Relaxed structures: Fe5Ni6Si

In Fe5Ni6Si, every Si atom was replaced by Ga, Ge or Sn. Each began in the structure of Fe5Ni6Si, and the atoms and the lattice relaxed within its symmetry.

Fe5Ni6Ge (C2/m), spin-polarized, relaxed in PBEsol:
{"group": "C2/m", "cell": {"a": 12.196, "b": 4.959, "c": 4.323, "beta": 90.76}, "sites": [["Fe", "2a", 0, 0, 0], ["Fe", "4i", 0.168, 0, 0.335], ["Fe", "4i", 0.1703, 0.5, 0.3373], ["Ge", "2b", 0, 0.5, 0], ["Ni", "4h", 0, 0.2465, 0.5], ["Ni", "8j", 0.1675, 0.2481, 0.8339]]}

Fe5Ni6Sn (C2/m), spin-polarized, relaxed in PBEsol:
{"group": "C2/m", "cell": {"a": 12.372, "b": 5.073, "c": 4.371, "beta": 90.29}, "sites": [["Fe", "2a", 0, 0, 0], ["Fe", "4i", 0.1666, 0, 0.3315], ["Fe", "4i", 0.1733, 0.5, 0.3513], ["Ni", "4h", 0, 0.237, 0.5], ["Ni", "8j", 0.171, 0.2435, 0.8315], ["Sn", "2b", 0, 0.5, 0]]}
